Relaxed structures: TaNbN2

One point defect at a time was put into TaNbN2: N vacancy (next to 3 Nb and 3 Ta); Nb vacancy; B interstitial. The perfect cell has 32 atoms. Its lattice was held, and the atoms relaxed.

A neutral N vacancy (next to 3 Nb and 3 Ta) in TaNbN2 (P-3m1), 32-atom cell, relaxed in PBEsol (VASP):
{"group": "P3m1", "cell": {"a": 5.902, "c": 11.083}, "sites": [["N", "1a", 0, 0, 0.0031], ["N", "1a", 0, 0, 0.4983], ["N", "1a", 0, 0, 0.7497], ["N", "3d", 0.0034, 0.5017, 0.4995], ["N", "3d", 0.5, 0.0001, 0.7495], ["N", "3d", 0.5003, 0.0007, 0.2501], ["N", "3d", 0.5013, 0.0026, 0], ["Nb", "1b", "1/3", "2/3", 0.8777], ["Nb", "1c", "2/3", "1/3", 0.1252], ["Nb", "3d", 0.1676, 0.3353, 0.1272], ["Nb", "3d", 0.3336, 0.1668, 0.8766], ["Ta", "1b", "1/3", "2/3", 0.3727], ["Ta", "1c", "2/3", "1/3", 0.6235], ["Ta", "3d", 0.1667, 0.3334, 0.6251], ["Ta", "3d", 0.334, 0.167, 0.3717]]}

A neutral B interstitial in TaNbN2 (P-3m1), 32-atom cell, relaxed in PBEsol (VASP):
33
Lattice="5.9016 0 0 -2.9508 5.111 0 0 0 11.0829" pbc="T T T"
N 2.938 0 0.047
N 1.469 2.544 0.047
N 0.018 0.011 0.052
N -1.454 2.568 0.05
Nb -0.023 1.688 1.405
Nb 2.928 1.69 1.396
Nb -1.501 4.247 1.405
Nb 1.451 4.245 1.4
N 1.413 2.519 2.791
N 4.38 2.529 2.784
N -0.063 5.075 2.791
N 2.903 5.083 2.778
Ta 4.34 0.811 4.131
Ta 2.872 3.353 4.131
Ta 1.399 0.808 4.161
Ta -0.075 3.364 4.171
N 2.777 5.011 5.439
N 1.393 2.513 5.547
N 4.323 2.496 5.501
N -0.078 5.061 5.547
Ta -0.128 1.474 6.848
Ta -1.738 4.263 6.848
Ta 2.88 1.663 6.971
Ta 1.363 4.194 7.026
N -0.298 3.235 7.663
B -1.435 2.579 8.307
N 2.908 5.086 8.316
N 3.017 0.19 8.454
N 1.673 2.518 8.454
Nb 1.492 0.861 9.749
Nb 0.083 3.455 9.743
Nb 4.465 0.885 9.759
Nb 2.999 3.424 9.759
